Relaxed structures: Pb3Sn3SSe5

In Pb3Sn3SSe5, one Sn atom in 12 (site 2 of 3) was replaced by In, Sb or Bi. All runs used one cell of 48 atoms, in which the atoms and the lattice relaxed.

Pb3Sn3SSe5 (P3m1), relaxed in r2SCAN:
{"group": "P3m1", "cell": {"a": 4.278, "c": 21.324}, "sites": [["Pb", "1a", 0, 0, 0.0089], ["Pb", "1a", 0, 0, 0.4983], ["Pb", "1c", "2/3", "1/3", 0.8358], ["S", "1b", "1/3", "2/3", 0.4068], ["Se", "1a", 0, 0, 0.2501], ["Se", "1a", 0, 0, 0.7393], ["Se", "1b", "1/3", "2/3", 0.9132], ["Se", "1c", "2/3", "1/3", 0.0867], ["Se", "1c", "2/3", "1/3", 0.5759], ["Sn", "1b", "1/3", "2/3", 0.1771], ["Sn", "1b", "1/3", "2/3", 0.6666], ["Sn", "1c", "2/3", "1/3", 0.3413]]}

Pb3Sn3SSe5 (P3m1), relaxed in r2SCAN+rVV10+SOC:
{"group": "P3m1", "cell": {"a": 4.24, "c": 21.017}, "sites": [["Pb", "1a", 0, 0, 0.5032], ["Pb", "1a", 0, 0, 0.9926], ["Pb", "1c", "2/3", "1/3", 0.1655], ["S", "1b", "1/3", "2/3", 0.5923], ["Se", "1a", 0, 0, 0.26], ["Se", "1a", 0, 0, 0.7483], ["Se", "1b", "1/3", "2/3", 0.0851], ["Se", "1c", "2/3", "1/3", 0.4226], ["Se", "1c", "2/3", "1/3", 0.9107], ["Sn", "1b", "1/3", "2/3", 0.335], ["Sn", "1b", "1/3", "2/3", 0.8245], ["Sn", "1c", "2/3", "1/3", 0.6602]]}

Pb3Sn3SSe5 (P3m1), relaxed in HSE06:
{"group": "P3m1", "cell": {"a": 4.279, "c": 21.205}, "sites": [["Pb", "1a", 0, 0, 0.5024], ["Pb", "1a", 0, 0, 0.9921], ["Pb", "1c", "2/3", "1/3", 0.165], ["S", "1b", "1/3", "2/3", 0.5918], ["Se", "1a", 0, 0, 0.2597], ["Se", "1a", 0, 0, 0.7492], ["Se", "1b", "1/3", "2/3", 0.0862], ["Se", "1c", "2/3", "1/3", 0.4232], ["Se", "1c", "2/3", "1/3", 0.9129], ["Sn", "1b", "1/3", "2/3", 0.3342], ["Sn", "1b", "1/3", "2/3", 0.8239], ["Sn", "1c", "2/3", "1/3", 0.6594]]}

In substituting for Sn (site 2 of 3) in Pb3Sn3SSe5 (P3m1), 1 in 12, relaxed in r2SCAN:
{"group": "P3m1", "cell": {"a": 8.569, "c": 21.072}, "sites": [["In", "1a", 0, 0, 0.3374], ["Pb", "1a", 0, 0, 0.8327], ["Pb", "1c", "2/3", "1/3", 0.0069], ["Pb", "1c", "2/3", "1/3", 0.4938], ["Pb", "3d", 0.1677, 0.3355, 0.0065], ["Pb", "3d", 0.1682, 0.3365, 0.4956], ["Pb", "3d", 0.5008, 0.0016, 0.8332], ["S", "1b", "1/3", "2/3", 0.4118], ["S", "3d", 0.3516, 0.1758, 0.4115], ["Se", "1a", 0, 0, 0.0895], ["Se", "1a", 0, 0, 0.5785], ["Se", "1b", "1/3", "2/3", 0.9153], ["Se", "1c", "2/3", "1/3", 0.2536], ["Se", "1c", "2/3", "1/3", 0.7416], ["Se", "3d", 0.0074, 0.5037, 0.579], ["Se", "3d", 0.1652, 0.3303, 0.7417], ["Se", "3d", 0.1678, 0.3355, 0.2506], ["Se", "3d", 0.3334, 0.1667, 0.9147], ["Se", "3d", 0.5007, 0.0015, 0.0876], ["Sn", "1b", "1/3", "2/3", 0.1767], ["Sn", "1b", "1/3", "2/3", 0.661], ["Sn", "3d", 0.3297, 0.1649, 0.175], ["Sn", "3d", 0.33, 0.165, 0.6647], ["Sn", "3d", 0.5038, 0.0075, 0.3402]]}

In substituting for Sn (site 2 of 3) in Pb3Sn3SSe5 (P3m1), 1 in 12, relaxed in PBEsol:
{"group": "P3m1", "cell": {"a": 8.423, "c": 20.853}, "sites": [["In", "1a", 0, 0, 0.3373], ["Pb", "1a", 0, 0, 0.8308], ["Pb", "1c", "2/3", "1/3", 0.0047], ["Pb", "1c", "2/3", "1/3", 0.4917], ["Pb", "3d", 0, 0.5, 0.8307], ["Pb", "3d", 0.1662, 0.3324, 0.4925], ["Pb", "3d", 0.1669, 0.3337, 0.0043], ["S", "1b", "1/3", "2/3", 0.412], ["S", "3d", 0.3348, 0.1674, 0.4125], ["Se", "1a", 0, 0, 0.0915], ["Se", "1a", 0, 0, 0.58], ["Se", "1b", "1/3", "2/3", 0.9173], ["Se", "1c", "2/3", "1/3", 0.2552], ["Se", "1c", "2/3", "1/3", 0.7431], ["Se", "3d", 0.0008, 0.5004, 0.5802], ["Se", "3d", 0.1665, 0.333, 0.7433], ["Se", "3d", 0.1674, 0.3347, 0.2549], ["Se", "3d", 0.333, 0.1665, 0.9176], ["Se", "3d", 0.5003, 0.0007, 0.0917], ["Sn", "1b", "1/3", "2/3", 0.1757], ["Sn", "1b", "1/3", "2/3", 0.6612], ["Sn", "3d", 0.0001, 0.5, 0.3372], ["Sn", "3d", 0.3334, 0.1667, 0.1731], ["Sn", "3d", 0.3337, 0.1669, 0.6617]]}

In substituting for Sn (site 2 of 3) in Pb3Sn3SSe5 (P3m1), 1 in 12, relaxed in r2SCAN+rVV10+SOC:
{"group": "P3m1", "cell": {"a": 8.482, "c": 20.957}, "sites": [["In", "1a", 0, 0, 0.3381], ["Pb", "1a", 0, 0, 0.8326], ["Pb", "1c", "2/3", "1/3", 0.0067], ["Pb", "1c", "2/3", "1/3", 0.4929], ["Pb", "3d", 0.1671, 0.3343, 0.4955], ["Pb", "3d", 0.1672, 0.3345, 0.0065], ["Pb", "3d", 0.5003, 0.0006, 0.8333], ["S", "1b", "1/3", "2/3", 0.4102], ["S", "3d", 0.343, 0.1715, 0.41], ["Se", "1a", 0, 0, 0.0906], ["Se", "1a", 0, 0, 0.579], ["Se", "1b", "1/3", "2/3", 0.9161], ["Se", "1c", "2/3", "1/3", 0.2535], ["Se", "1c", "2/3", "1/3", 0.7414], ["Se", "3d", 0.0041, 0.5021, 0.5787], ["Se", "3d", 0.1656, 0.3312, 0.7409], ["Se", "3d", 0.1666, 0.3333, 0.252], ["Se", "3d", 0.3338, 0.1669, 0.9152], ["Se", "3d", 0.5001, 0.0001, 0.0893], ["Sn", "1b", "1/3", "2/3", 0.1765], ["Sn", "1b", "1/3", "2/3", 0.6615], ["Sn", "3d", 0.3315, 0.1657, 0.1749], ["Sn", "3d", 0.332, 0.166, 0.6642], ["Sn", "3d", 0.5017, 0.0034, 0.3396]]}

Sb substituting for Sn (site 2 of 3) in Pb3Sn3SSe5 (P3m1), 1 in 12, relaxed in r2SCAN:
48
Lattice="8.6244 -0.0002 -0.0011 -4.3121 -7.4687 0 0.0026 -0.0015 -21.031" pbc="T T T"
Se -2.16 -6.242 -19.253
Se 2.148 -6.219 -19.295
Se 0.013 -2.477 -19.253
Se 4.292 -2.478 -19.256
Pb 0.002 -4.98 -17.518
Pb 4.308 -4.979 -17.518
Pb 2.153 -1.243 -17.53
Pb 6.466 -1.241 -17.518
Se 0.022 -7.451 -15.593
Se 4.283 -7.452 -15.596
Se 2.152 -3.763 -15.593
Se 6.461 -3.731 -15.645
Sn 2.152 -6.222 -14.067
Sn -2.157 -6.212 -13.963
Sn -0.011 -2.495 -13.963
Sn 4.327 -2.499 -13.965
Se -0.073 -4.937 -12.152
Se 4.381 -4.935 -12.152
Se 6.464 -1.326 -12.152
Se 2.148 -1.241 -12.197
Pb 6.466 -3.733 -10.526
Pb 2.155 -3.722 -10.435
Pb 0.014 -0.008 -10.437
Pb 4.301 -0.006 -10.435
S -2.159 -6.504 -8.62
S 2.141 -6.216 -8.571
S 0.241 -2.347 -8.62
S 4.068 -2.349 -8.617
Sb 2.153 -1.243 -7.321
Sn 0.112 -5.044 -7.023
Sn 4.215 -5.032 -7.012
Sn 6.465 -1.135 -7.012
Se 0.085 -7.417 -5.351
Se 4.221 -7.416 -5.35
Se 2.154 -3.834 -5.351
Se 6.452 -3.725 -5.26
Sn 2.152 -6.222 -3.69
Sn -2.16 -6.164 -3.591
Sn -0.055 -2.516 -3.591
Sn 4.374 -2.525 -3.601
Se -0.048 -4.952 -1.886
Se 4.349 -4.952 -1.885
Se 6.463 -1.29 -1.885
Se 2.141 -1.236 -1.878
Pb 2.151 -3.715 -0.102
Pb 6.463 -3.732 -0.094
Pb 0.012 -0.007 -0.102
Pb 4.293 -0.006 -0.102

Sb substituting for Sn (site 2 of 3) in Pb3Sn3SSe5 (P3m1), 1 in 12, relaxed in PBEsol:
48
Lattice="8.4718 0.0004 0.0002 -4.2363 -7.3374 0 -0.0004 0.0002 -20.7707" pbc="T T T"
Se -2.124 -6.107 -19.059
Se 2.113 -6.112 -19.061
Se -0.009 -2.445 -19.059
Se 4.234 -2.445 -19.06
Pb -0.004 -4.89 -17.248
Pb 4.231 -4.889 -17.248
Pb 2.114 -1.221 -17.248
Pb 6.35 -1.22 -17.248
Se 0.001 -7.33 -15.426
Se 4.223 -7.33 -15.428
Se 2.112 -3.674 -15.426
Se 6.348 -3.665 -15.447
Sn 2.114 -6.112 -13.773
Sn -2.122 -6.112 -13.746
Sn -0.004 -2.444 -13.746
Sn 4.232 -2.443 -13.746
Se 2.112 -1.219 -12.057
Se -0.032 -4.873 -12.022
Se 4.256 -4.873 -12.021
Se 6.348 -1.25 -12.021
Pb 6.349 -3.666 -10.28
Pb -0.005 -7.335 -10.239
Pb 4.23 -7.334 -10.239
Pb 2.113 -3.666 -10.239
S 2.111 -6.111 -8.557
S -2.124 -6.218 -8.509
S 0.086 -2.389 -8.509
S 4.138 -2.389 -8.51
Sn 0.004 -4.894 -6.999
Sn 4.225 -4.894 -6.999
Sb 2.113 -1.22 -7.007
Sn 6.351 -1.212 -6.999
Se 6.35 -3.666 -5.305
Se 2.113 -3.624 -5.342
Se 0.031 -0.018 -5.343
Se 4.195 -0.018 -5.342
Sn -2.121 -6.111 -3.59
Sn -0.005 -2.446 -3.59
Sn 4.236 -2.446 -3.59
Sn 2.114 -6.112 -3.54
Se 0.014 -4.9 -1.925
Se 4.212 -4.899 -1.924
Se 2.114 -1.221 -1.907
Se 6.349 -1.198 -1.924
Pb 2.115 -3.662 -0.073
Pb 6.35 -3.666 -0.055
Pb 0.001 -0.001 -0.074
Pb 4.229 0 -0.073

Sb substituting for Sn (site 2 of 3) in Pb3Sn3SSe5 (P3m1), 1 in 12, relaxed in r2SCAN+rVV10+SOC:
48
Lattice="8.5329 -0.0003 0.0006 -4.2662 -7.3893 0 -0.0015 0.0009 -20.9115" pbc="T T T"
Se -2.137 -6.164 -19.151
Se 2.13 -6.156 -19.19
Se 0.003 -2.457 -19.151
Se 4.254 -2.456 -19.147
Pb -0.009 -4.921 -17.42
Pb 4.263 -4.921 -17.42
Pb 2.127 -1.228 -17.425
Pb 6.393 -1.232 -17.42
Se 0.012 -7.378 -15.488
Se 4.245 -7.377 -15.484
Se 2.129 -3.711 -15.488
Se 6.396 -3.693 -15.537
Sn -2.14 -6.152 -13.884
Sn 2.127 -6.155 -13.94
Sn -0.008 -2.46 -13.884
Sn 4.26 -2.46 -13.883
Se -0.058 -4.893 -12.08
Se 4.314 -4.894 -12.081
Se 6.396 -1.289 -12.081
Se 2.13 -1.23 -12.125
Pb -0.007 -7.386 -10.368
Pb 4.26 -7.386 -10.366
Pb 2.127 -3.69 -10.368
Pb 6.394 -3.692 -10.435
S -2.137 -6.384 -8.531
S 2.134 -6.158 -8.536
S 0.194 -2.347 -8.531
S 4.063 -2.346 -8.531
Sb 2.128 -1.229 -7.207
Sn 0.05 -4.955 -7.007
Sn 4.197 -4.959 -7.01
Sn 6.393 -1.156 -7.01
Se 0.052 -7.355 -5.314
Se 4.207 -7.355 -5.315
Se 2.13 -3.757 -5.314
Se -2.133 -3.695 -5.28
Sn 2.129 -6.155 -3.636
Sn -2.139 -6.125 -3.604
Sn -0.031 -2.475 -3.604
Sn 4.282 -2.473 -3.602
Se -0.025 -4.912 -1.892
Se 4.285 -4.913 -1.894
Se 6.397 -1.255 -1.894
Se 2.133 -1.231 -1.911
Pb 2.128 -3.687 -0.108
Pb 6.395 -3.692 -0.095
Pb 4.257 0 -0.108
Pb 8.531 0 -0.107

Sb substituting for Sn (site 2 of 3) in Pb3Sn3SSe5 (P3m1), 1 in 12, relaxed in HSE06:
48
Lattice="8.6443 0.007 -0.0082 -4.3283 -7.4968 0 0.02 -0.0116 -21.0575" pbc="T T T"
Se -2.151 -6.298 -19.287
Se 0.051 -2.485 -19.287
Se 4.293 -2.479 -19.29
Se 2.162 -6.246 -19.237
Pb 2.175 -1.256 -17.556
Pb 0.039 -5.021 -17.539
Pb 4.304 -5.015 -17.54
Pb 6.495 -1.22 -17.54
Se 0.058 -7.472 -15.643
Se 4.273 -7.465 -15.643
Se 2.171 -3.811 -15.643
Se 6.484 -3.744 -15.623
Sn 2.167 -6.249 -14.123
Sn -2.158 -6.201 -13.987
Sn -0.037 -2.528 -13.987
Sn 4.383 -2.531 -14.002
Se -0.095 -4.943 -12.192
Se 4.427 -4.942 -12.204
Se 6.494 -1.363 -12.204
Se 2.16 -1.247 -12.198
Pb 6.488 -3.746 -10.576
Pb 2.165 -3.7 -10.484
Pb 0.054 -0.031 -10.486
Pb 4.286 -0.025 -10.484
S -2.156 -6.576 -8.686
S 0.289 -2.342 -8.686
S 4.045 -2.336 -8.679
S 2.147 -6.237 -8.549
Sb 2.165 -1.25 -7.407
Sn 0.159 -5.09 -7.026
Sn 4.166 -5.077 -7.017
Sn 6.48 -1.069 -7.017
Se 0.119 -7.427 -5.38
Se 4.192 -7.419 -5.379
Se 2.163 -3.887 -5.38
Se 6.466 -3.733 -5.186
Sn 2.158 -6.244 -3.729
Sn -2.173 -6.122 -3.553
Sn -0.113 -2.554 -3.553
Sn 4.43 -2.558 -3.571
Se -0.083 -4.95 -1.885
Se 4.389 -4.952 -1.891
Se 6.483 -1.325 -1.891
Se 2.144 -1.238 -1.762
Pb 2.151 -3.69 -0.077
Pb 6.477 -3.74 -0.084
Pb 0.041 -0.024 -0.076
Pb 4.272 -0.018 -0.077

Bi substituting for Sn (site 2 of 3) in Pb3Sn3SSe5 (P3m1), 1 in 12, relaxed in r2SCAN:
{"group": "P3m1", "cell": {"a": 8.581, "c": 21.152}, "sites": [["Bi", "1a", 0, 0, 0.3344], ["Pb", "1a", 0, 0, 0.8273], ["Pb", "1c", "2/3", "1/3", 0.4946], ["Pb", "1c", "2/3", "1/3", 0.9987], ["Pb", "3d", 0.1665, 0.3331, 0.0003], ["Pb", "3d", 0.1677, 0.3355, 0.4916], ["Pb", "3d", 0.5002, 0.0004, 0.8275], ["S", "1b", "1/3", "2/3", 0.4166], ["S", "3d", 0.3284, 0.1642, 0.4144], ["Se", "1a", 0, 0, 0.0942], ["Se", "1a", 0, 0, 0.5836], ["Se", "1b", "1/3", "2/3", 0.92], ["Se", "1c", "2/3", "1/3", 0.2585], ["Se", "1c", "2/3", "1/3", 0.7465], ["Se", "3d", 0.0036, 0.5018, 0.0941], ["Se", "3d", 0.164, 0.3279, 0.259], ["Se", "3d", 0.1673, 0.3346, 0.7452], ["Se", "3d", 0.3338, 0.1669, 0.9194], ["Se", "3d", 0.5013, 0.0026, 0.582], ["Sn", "1b", "1/3", "2/3", 0.1647], ["Sn", "1b", "1/3", "2/3", 0.6614], ["Sn", "3d", 0.332, 0.166, 0.1705], ["Sn", "3d", 0.3324, 0.1662, 0.6599], ["Sn", "3d", 0.5015, 0.0029, 0.336]]}

Bi substituting for Sn (site 2 of 3) in Pb3Sn3SSe5 (P3m1), 1 in 12, relaxed in PBEsol:
{"group": "P3m1", "cell": {"a": 8.479, "c": 20.82}, "sites": [["Bi", "1a", 0, 0, 0.3361], ["Pb", "1a", 0, 0, 0.8301], ["Pb", "1c", "2/3", "1/3", 0.0017], ["Pb", "1c", "2/3", "1/3", 0.4962], ["Pb", "3d", 0.0003, 0.5002, 0.8303], ["Pb", "3d", 0.1661, 0.3322, 0.0031], ["Pb", "3d", 0.1671, 0.3342, 0.4938], ["S", "1b", "1/3", "2/3", 0.4127], ["S", "3d", 0.3282, 0.1641, 0.4118], ["Se", "1a", 0, 0, 0.0917], ["Se", "1a", 0, 0, 0.5808], ["Se", "1b", "1/3", "2/3", 0.9177], ["Se", "1c", "2/3", "1/3", 0.2555], ["Se", "1c", "2/3", "1/3", 0.7439], ["Se", "3d", 0.0022, 0.5011, 0.0922], ["Se", "3d", 0.1655, 0.3311, 0.2563], ["Se", "3d", 0.1671, 0.3341, 0.7435], ["Se", "3d", 0.3337, 0.1669, 0.9177], ["Se", "3d", 0.501, 0.002, 0.5801], ["Sn", "1b", "1/3", "2/3", 0.1678], ["Sn", "1b", "1/3", "2/3", 0.6633], ["Sn", "3d", 0.0001, 0.5001, 0.3375], ["Sn", "3d", 0.3331, 0.1666, 0.6623], ["Sn", "3d", 0.3342, 0.1671, 0.1724]]}

Bi substituting for Sn (site 2 of 3) in Pb3Sn3SSe5 (P3m1), 1 in 12, relaxed in r2SCAN+rVV10+SOC:
{"group": "P3m1", "cell": {"a": 8.514, "c": 20.956}, "sites": [["Bi", "1a", 0, 0, 0.3332], ["Pb", "1a", 0, 0, 0.8288], ["Pb", "1c", "2/3", "1/3", 0.0002], ["Pb", "1c", "2/3", "1/3", 0.4954], ["Pb", "3d", 0.0004, 0.5002, 0.8293], ["Pb", "3d", 0.1661, 0.3322, 0.0017], ["Pb", "3d", 0.1672, 0.3345, 0.4933], ["S", "1b", "1/3", "2/3", 0.4139], ["S", "3d", 0.3355, 0.1677, 0.413], ["Se", "1a", 0, 0, 0.0926], ["Se", "1a", 0, 0, 0.582], ["Se", "1b", "1/3", "2/3", 0.9179], ["Se", "1c", "2/3", "1/3", 0.2565], ["Se", "1c", "2/3", "1/3", 0.7439], ["Se", "3d", 0.0005, 0.5002, 0.5816], ["Se", "3d", 0.0033, 0.5017, 0.0936], ["Se", "3d", 0.1658, 0.3316, 0.2565], ["Se", "3d", 0.1667, 0.3334, 0.7439], ["Se", "3d", 0.334, 0.167, 0.9185], ["Sn", "1b", "1/3", "2/3", 0.1671], ["Sn", "1b", "1/3", "2/3", 0.6619], ["Sn", "3d", 0.3329, 0.1664, 0.6617], ["Sn", "3d", 0.3338, 0.1669, 0.1714], ["Sn", "3d", 0.5012, 0.0025, 0.3378]]}

Bi substituting for Sn (site 2 of 3) in Pb3Sn3SSe5 (P3m1), 1 in 12, relaxed in HSE06:
{"group": "P3m1", "cell": {"a": 8.584, "c": 21.054}, "sites": [["Bi", "1a", 0, 0, 0.3345], ["Pb", "1a", 0, 0, 0.8282], ["Pb", "1c", "2/3", "1/3", 0.4947], ["Pb", "1c", "2/3", "1/3", 0.9996], ["Pb", "3d", 0.1673, 0.3346, 0.0006], ["Pb", "3d", 0.1683, 0.3365, 0.4914], ["Pb", "3d", 0.5008, 0.0017, 0.8279], ["S", "1b", "1/3", "2/3", 0.4175], ["S", "3d", 0.3275, 0.1637, 0.4134], ["Se", "1a", 0, 0, 0.0944], ["Se", "1a", 0, 0, 0.5841], ["Se", "1b", "1/3", "2/3", 0.9204], ["Se", "1c", "2/3", "1/3", 0.259], ["Se", "1c", "2/3", "1/3", 0.7471], ["Se", "3d", 0.0041, 0.5021, 0.0936], ["Se", "3d", 0.1633, 0.3267, 0.2584], ["Se", "3d", 0.1675, 0.3351, 0.745], ["Se", "3d", 0.3337, 0.1668, 0.9191], ["Se", "3d", 0.5016, 0.0032, 0.5813], ["Sn", "1b", "1/3", "2/3", 0.1656], ["Sn", "1b", "1/3", "2/3", 0.6618], ["Sn", "3d", 0.3302, 0.1651, 0.1709], ["Sn", "3d", 0.3313, 0.1657, 0.6599], ["Sn", "3d", 0.5023, 0.0045, 0.3363]]}
